Hexagonal NbMoN2Cl2 from first principles

NbMoN2Cl2 was derived from NbMoN2I2 (P-6m2; itself made from MoSe2 by substitution) by replacing I by Cl.

PBE+D3(BJ): plane-wave DFT (VASP), gave the structure

Computing times, on virtual CPUs of a shared server
Method | k-points | One run
PBE+D3(BJ) (VASP) | 14×14×4 | 2.4 min on 1 CPU
One run is the wall time to compute the 6-atom cell from scratch, at fixed geometry with those k-points, plus any analysis of its bands, orbitals and charges, which differs between methods.

A machine-learned potential finds that this structure, once disturbed, distorts and gains at least 239 meV per atom. The density of states is a broadened average over interpolated bands, and can be 20% or more from the value at the Fermi level itself.

Formation energy (eV/atom): PBE+D3(BJ) gives −0.160
Volume per atom (Å³): PBE+D3(BJ) gives 14.57
Density of states at E_F (states/eV per atom): PBE+D3(BJ) gives 0.83

It has no band gap in PBE+D3(BJ), and the states at the Fermi level are mainly Mo d and Nb d.

The crystal is hexagonal (P-6m2). Its primitive cell in POSCAR format:
NbMoN2Cl2
1.0
3.0885 0 0
-1.5442 2.6747 0
0 0 10.586
N Nb Mo Cl
2 1 1 2
Direct
0.6667 0.3333 0.1042
0.6667 0.3333 0.8958
0.3333 0.6667 0
0.6667 0.3333 0.5
0.3333 0.6667 0.6656
0.3333 0.6667 0.3344